Relaxed structures: CoNiO4

A uniaxial stress strained a sheet of CoNiO4 along a shortest lattice vector. Positive strain is tensile. The atoms and the rest of the lattice relaxed, so that the only stress is the imposed one.

A sheet of CoNiO4, spin-polarized, relaxed in PBEsol (our DFT code):
6
Lattice="2.7879 0 0 0 4.8277 0 0 0 14.877" pbc="T T F"
O 0 1.618 6.519
O 1.394 4.021 6.509
Ni 0 0 7.439
Co 1.394 2.414 7.439
O 1.394 0.807 8.368
O 0 3.21 8.358

A sheet of CoNiO4, spin-polarized, relaxed in r2SCAN (our DFT code):
6
Lattice="2.7642 0 0 0 4.8526 0 0 0 14.877" pbc="T T F"
O 0 1.605 6.506
O 1.382 4.046 6.498
Ni 0 0 7.439
Co 1.382 2.426 7.439
O 1.382 0.806 8.379
O 0 3.248 8.371

A sheet of CoNiO4, spin-polarized, relaxed in WC (SIESTA):
6
Lattice="2.7953 0 0 0 4.8419 0 0 0 14.877" pbc="T T F"
O 0 1.623 6.503
O 1.398 4.028 6.495
Ni 0 0 7.439
Co 1.398 2.421 7.439
O 1.398 0.814 8.382
O 0 3.219 8.374

A sheet of CoNiO4, -2% uniaxial strain along a shortest lattice vector, spin-polarized, relaxed in PBEsol (our DFT code):
6
Lattice="2.7319 0 0 0 4.8549 0 0 0 14.877" pbc="T T F"
O 0 1.617 6.51
O 1.366 4.035 6.497
Ni 0 0 7.439
Co 1.366 2.427 7.439
O 1.366 0.819 8.38
O 0 3.238 8.367

A sheet of CoNiO4, -2% uniaxial strain along a shortest lattice vector, spin-polarized, relaxed in WC (SIESTA):
6
Lattice="2.7394 0 0 0 4.8696 0 0 0 14.877" pbc="T T F"
O 0 1.622 6.494
O 1.37 4.043 6.484
Ni 0 0 7.439
Co 1.37 2.435 7.439
O 1.37 0.826 8.393
O 0 3.247 8.383

A sheet of CoNiO4, -1% uniaxial strain along a shortest lattice vector, spin-polarized, relaxed in PBEsol (our DFT code):
6
Lattice="2.7597 0 0 0 4.8407 0 0 0 14.877" pbc="T T F"
O 0 1.618 6.514
O 1.38 4.028 6.503
Ni 0 0 7.439
Co 1.38 2.42 7.439
O 1.38 0.813 8.374
O 0 3.223 8.363

A sheet of CoNiO4, -1% uniaxial strain along a shortest lattice vector, spin-polarized, relaxed in WC (SIESTA):
6
Lattice="2.7674 0 0 0 4.8556 0 0 0 14.877" pbc="T T F"
O 0 1.623 6.499
O 1.384 4.036 6.489
Ni 0 0 7.439
Co 1.384 2.428 7.439
O 1.384 0.82 8.388
O 0 3.233 8.378

A sheet of CoNiO4, +1% uniaxial strain along a shortest lattice vector, spin-polarized, relaxed in PBEsol (our DFT code):
6
Lattice="2.8155 0 0 0 4.8144 0 0 0 14.877" pbc="T T F"
O 0 1.617 6.522
O 1.408 4.013 6.515
Ni 0 0 7.439
Co 1.408 2.407 7.439
O 1.408 0.802 8.362
O 0 3.197 8.355

A sheet of CoNiO4, +1% uniaxial strain along a shortest lattice vector, spin-polarized, relaxed in WC (SIESTA):
6
Lattice="2.8233 0 0 0 4.8285 0 0 0 14.877" pbc="T T F"
O 0 1.623 6.507
O 1.412 4.021 6.501
Ni 0 0 7.439
Co 1.412 2.414 7.439
O 1.412 0.808 8.376
O 0 3.206 8.37

A sheet of CoNiO4, +2% uniaxial strain along a shortest lattice vector, spin-polarized, relaxed in PBEsol (our DFT code):
6
Lattice="2.8434 0 0 0 4.8017 0 0 0 14.877" pbc="T T F"
O 0 1.617 6.525
O 1.422 4.005 6.52
Ni 0 0 7.439
Co 1.422 2.401 7.439
O 1.422 0.797 8.357
O 0 3.185 8.352

A sheet of CoNiO4, +2% uniaxial strain along a shortest lattice vector, spin-polarized, relaxed in r2SCAN (our DFT code):
6
Lattice="2.8196 0 0 0 4.8286 0 0 0 14.877" pbc="T T F"
O 0 1.606 6.514
O 1.41 4.032 6.509
Ni 0 0 7.439
Co 1.41 2.414 7.439
O 1.41 0.797 8.368
O 0 3.223 8.363

A sheet of CoNiO4, +2% uniaxial strain along a shortest lattice vector, spin-polarized, relaxed in WC (SIESTA):
6
Lattice="2.8513 0 0 0 4.8154 0 0 0 14.877" pbc="T T F"
O 0 1.622 6.511
O 1.426 4.013 6.507
Ni 0 0 7.439
Co 1.426 2.408 7.439
O 1.426 0.803 8.37
O 0 3.193 8.366

A sheet of CoNiO4, +2% uniaxial strain along a shortest lattice vector, other dimensions held, spin-polarized, relaxed in PBEsol (our DFT code):
6
Lattice="2.8434 0 0 0 4.8273 0 0 0 14.877" pbc="T T F"
O 0 1.624 6.53
O 1.422 4.024 6.523
Ni 0 0 7.439
Co 1.422 2.414 7.439
O 0 3.204 8.347
O 1.422 0.803 8.354

A sheet of CoNiO4, +2% uniaxial strain along a shortest lattice vector, other dimensions held, spin-polarized, relaxed in WC (SIESTA):
6
Lattice="2.8513 0 0 0 4.8419 0 0 0 14.877" pbc="T T F"
O 0 1.629 6.515
O 1.426 4.033 6.51
Ni 0 0 7.439
Co 1.426 2.421 7.439
O 1.426 0.809 8.367
O 0 3.212 8.362
